Relaxed structures from a DFT study of Mo on B's site in BN (P63/mmc)

They can include metastable forms and reference structures, such as a clean host or a free molecule. Learned potentials proposed many of the starting structures, and made any amorphous part.

A periodic cell (B47MoN48, charge +1, net moment 2 μB), relaxed in DD-RSH-CAM:
96
Lattice="3.7508 -6.4965 6.5286 -7.5016 0 6.5286 -5.001 -8.662 0" pbc="T T T"
N -3.622 -8.013 1.55
N -6.378 -8.003 1.551
N -5.007 -5.632 1.554
B -3.711 -9.433 1.662
B -2.436 -7.227 1.664
N -2.499 -5.775 1.654
B -3.733 -5.004 1.68
B -1.246 -5.05 1.671
N -1.249 -3.608 1.69
B -2.5 -2.886 1.739
B 0.001 -2.891 1.669
N -2.521 -1.458 1.748
N 0.001 -1.443 1.651
B -1.282 -0.759 1.677
N -3.747 -3.582 1.751
B -3.76 -12.266 4.84
N -2.502 -11.545 4.829
N 1.246 -5.054 4.831
N -4.999 -11.55 4.887
B -7.496 -10.109 4.916
B -5.001 -10.104 4.901
B -2.505 -10.092 4.873
N -8.749 -9.386 4.901
N -6.249 -9.384 4.912
N -3.752 -9.382 4.898
N -1.251 -9.382 4.891
B -8.738 -7.946 4.876
B -6.247 -7.941 4.911
B -3.754 -7.936 4.914
B -1.257 -7.937 4.905
N -7.499 -7.219 4.896
N -5.001 -7.218 4.922
N -2.502 -7.218 4.916
N -0.002 -7.219 4.893
B -7.499 -5.776 4.894
B -5.002 -5.777 4.92
B -2.504 -5.775 4.921
B -0.014 -5.779 4.879
N -6.253 -5.053 4.909
N -3.752 -5.054 4.926
N -1.252 -5.054 4.91
B -6.25 -3.612 4.903
B -3.748 -3.612 4.925
B -1.252 -3.61 4.91
N -5 -2.89 4.914
N -2.499 -2.889 4.926
B -4.989 -1.454 4.885
Mo -1.247 -13.713 7.055
B -3.815 -13.716 8.193
N -6.256 -12.269 8.191
N -3.757 -12.265 8.17
B -7.499 -11.549 8.189
B -5.009 -11.542 8.184
B -2.529 -11.49 8.196
N -9.974 -10.139 8.237
N -7.493 -10.109 8.195
N -5.003 -10.101 8.19
B -8.733 -9.392 8.221
B -6.247 -9.383 8.188
B -3.767 -9.359 8.215
N -8.707 -7.946 8.237
N -6.239 -7.94 8.191
N -3.759 -7.924 8.201
N -1.262 -7.932 8.242
B -7.475 -7.216 8.207
B -5.003 -7.209 8.185
B -2.509 -7.213 8.212
N -7.501 -5.773 8.192
N -5.009 -5.769 8.19
N -2.518 -5.773 8.21
B -3.759 -5.055 8.184
B -6.256 -5.05 8.185
B -1.278 -5.048 8.216
N -6.251 -3.61 8.191
N -3.744 -3.618 8.201
B -4.99 -2.909 8.207
N -2.522 -10.065 8.253
B -1.258 -9.367 8.259
B -0.017 -7.219 8.257
N -0.044 -5.774 8.251
B -7.466 -14.458 11.314
B -8.753 -12.231 11.31
B -5.037 -5.795 11.312
N -8.752 -13.715 11.4
N -6.247 -13.716 11.36
B -6.243 -12.267 11.364
N -7.501 -11.546 11.356
N -5.002 -11.549 11.405
B -7.503 -10.094 11.397
B -5.002 -10.106 11.409
N -6.253 -9.383 11.412
N -3.752 -9.383 11.412
B -3.751 -7.95 11.37
B -6.263 -7.945 11.399
N -5.004 -7.221 11.359
N -2.497 -7.223 11.366
